Relaxed structures: Cs3Bi

In Cs3Bi, every Cs atom was replaced by K or Rb. Each began in the structure of Cs3Bi, and the atoms and the lattice relaxed within its symmetry.

Rb3Bi (Fm-3m), held on the lattice of Cs3Bi, relaxed in PBEsol (VASP):
{"group": "Fm-3m", "cell": {"a": 9.193}, "sites": [["Bi", "4a", 0, 0, 0], ["Rb", "4b", 0, 0, 0.5], ["Rb", "8c", 0.25, 0.25, 0.25]]}
